Relaxed structures: MgHgZnTe3

Films of MgHgZnTe3 with (11-20) faces were cut to different thicknesses. Each has the bulk's composition, and bare surfaces. Indices refer to the conventional cell of the ordered crystal (P3m1). The in-plane lattice was held at the bulk's, and all atoms relaxed.

The (11-20) surface of MgHgZnTe3 (P3m1), 4.5 Å film, relaxed in PBEsol:
12
Lattice="10.973 0 0 0 7.77 0 0 0 15.2432" pbc="T T F"
Te 2.887 3.711 6.185
Te 6.648 6.324 6.179
Te 10.09 1.017 6.43
Hg 5.421 4.082 7.249
Zn 8.967 6.598 7.272
Mg 1.65 1.579 7.389
Mg 1.65 5.464 7.854
Hg 5.421 0.197 7.994
Zn 8.967 2.713 7.972
Te 10.09 4.902 8.814
Te 6.648 2.439 9.064
Te 2.887 7.596 9.059

The (11-20) surface of MgHgZnTe3 (P3m1), 6.7 Å film, relaxed in PBEsol:
18
Lattice="10.973 0 0 0 7.77 0 0 0 17.4863" pbc="T T F"
Te 6.563 6.494 6.229
Te 2.665 3.899 6.271
Te 9.944 1.235 6.468
Hg 5.322 4.13 6.938
Mg 1.665 1.449 6.95
Zn 8.983 6.688 7.089
Zn 9.277 2.391 8.743
Te 6.622 2.461 8.743
Mg 1.932 4.981 8.743
Te 10.065 4.991 8.743
Hg 5.856 7.498 8.743
Te 2.949 7.589 8.743
Zn 8.983 6.688 10.397
Mg 1.665 1.449 10.536
Hg 5.322 4.13 10.548
Te 9.944 1.235 11.019
Te 2.665 3.899 11.215
Te 6.563 6.494 11.257

The (11-20) surface of MgHgZnTe3 (P3m1), 9.0 Å film, relaxed in PBEsol:
24
Lattice="10.973 0 0 0 7.77 0 0 0 19.7295" pbc="T T F"
Te 6.598 6.44 6.139
Te 2.709 3.875 6.178
Te 9.915 1.236 6.489
Hg 5.318 4.154 7.03
Mg 1.585 1.572 7.148
Zn 8.941 6.707 7.193
Hg 5.677 7.663 8.445
Mg 1.895 5.057 8.531
Zn 9.21 2.481 8.668
Te 10.047 5.045 8.847
Te 6.58 2.517 8.864
Te 2.85 7.644 8.872
Te 10.047 1.16 10.883
Te 2.85 3.759 10.857
Te 6.58 6.402 10.866
Zn 9.21 6.366 11.061
Mg 1.895 1.172 11.198
Hg 5.677 3.778 11.285
Zn 8.941 2.822 12.536
Mg 1.585 5.457 12.581
Hg 5.318 0.269 12.7
Te 9.915 5.121 13.241
Te 6.598 2.555 13.591
Te 2.709 7.76 13.551

The (11-20) surface of MgHgZnTe3 (P3m1), 11.2 Å film, relaxed in PBEsol:
30
Lattice="10.973 0 0 0 7.77 0 0 0 21.9726" pbc="T T F"
Te 2.646 3.939 6.206
Te 6.584 6.506 6.162
Te 9.891 1.269 6.55
Hg 5.28 4.208 6.939
Mg 1.589 1.574 7.067
Zn 8.928 6.726 7.202
Mg 1.865 5.07 8.612
Hg 5.748 7.641 8.566
Te 6.573 2.541 8.732
Te 2.89 7.641 8.738
Zn 9.213 2.487 8.768
Te 10.028 5.057 8.844
Mg 1.873 1.136 10.986
Te 10.008 1.204 10.986
Te 2.688 3.804 10.986
Hg 5.501 3.806 10.986
Te 6.569 6.42 10.986
Zn 9.201 6.403 10.986
Te 10.028 5.057 13.129
Te 6.573 2.541 13.241
Zn 9.213 2.487 13.205
Te 2.89 7.641 13.235
Mg 1.865 5.07 13.361
Hg 5.748 7.641 13.407
Zn 8.928 6.726 14.771
Mg 1.589 1.574 14.906
Hg 5.28 4.208 15.034
Te 9.891 1.269 15.422
Te 2.646 3.939 15.766
Te 6.584 6.506 15.81
